Trigonal Ge7Si5 from first principles

The starting structure is that of Ge (P6_3/mmc), with 5/12 of the Ge replaced by Si in one ordered arrangement.

We optimised the atoms and lattice with plane-wave r2SCAN in VASP, keeping the symmetry. For comparison we relaxed it with the machine-learned potential MACE-MPA-0.

Computing times, on virtual CPUs of a shared Intel Xeon server
Method | k-points | One run
r2SCAN (VASP) | 5×5×5 | not given
r2SCAN (GPAW) | 5×5×5 | 8.2 min on 8 CPUs
SCAN (GPAW) | 5×5×5 | 7.6 min on 8 CPUs
MACE-MPA-0 | n/a | under 1 s on 1 CPU
One run is the wall time to compute the 12-atom cell from scratch, at fixed geometry with those k-points, plus any analysis of its bands, orbitals and charges, which differs between methods.

The crystal is trigonal (R3). Its primitive cell in extended XYZ format, in Å:
12
Lattice="3.3945 1.9598 6.4779 -3.3945 1.9598 6.4779 0 -3.9196 6.4779" pbc="T T T"
Si 0 0 12.533
Si 0 0 10.164
Si 0 0 6.034
Si 0 0 3.661
Si 0 0 16.595
Ge 2.255 -0.001 9.336
Ge 2.241 -0.028 6.87
Ge -1.127 1.954 9.336
Ge -1.096 1.954 6.87
Ge 0 0 18.998
Ge -1.128 -1.953 9.336
Ge -1.144 -1.927 6.87

Method | Formation energy (eV/atom) | Bulk modulus (GPa)
r2SCAN | 0.026 | n/a
MACE-MPA-0 | 0.017 | 80

At 0 K, MACE-MPA-0 finds no imaginary vibration at the zone centre. In r2SCAN it is unstable against its elements.